Relaxed structures: In

One point defect at a time was put into pure In: In vacancy; N interstitial. The perfect cell has 27 atoms. Its lattice was held, and the atoms relaxed.

A neutral In vacancy in In (I4/mmm), 27-atom cell, relaxed in PBE (VASP):
{"group": "I4/mmm", "cell": {"a": 10.341, "c": 13.871}, "sites": [["In", "4e", 0, 0, 0.3365], ["In", "8h", 0.1683, 0.1683, 0.5], ["In", "8i", 0, 0.3187, 0], ["In", "16m", 0.1642, 0.1642, 0.1688], ["In", "16n", 0, 0.3374, 0.3362]]}

A neutral N interstitial in In (I4/mmm), 27-atom cell, relaxed in PBE (VASP):
{"group": "I-4m2", "cell": {"a": 10.341, "c": 13.871}, "sites": [["In", "2a", 0, 0, 0], ["In", "4e", 0, 0, 0.3332], ["In", "8g", 0.1693, 0.1693, 0.5], ["In", "8i", 0, 0.3247, 0.6606], ["In", "8i", 0, 0.332, 0.0032], ["In", "8i", 0, 0.3333, 0.3321], ["In", "16j", 0.166, 0.1665, 0.1669], ["N", "2d", 0, 0.5, 0.75]]}
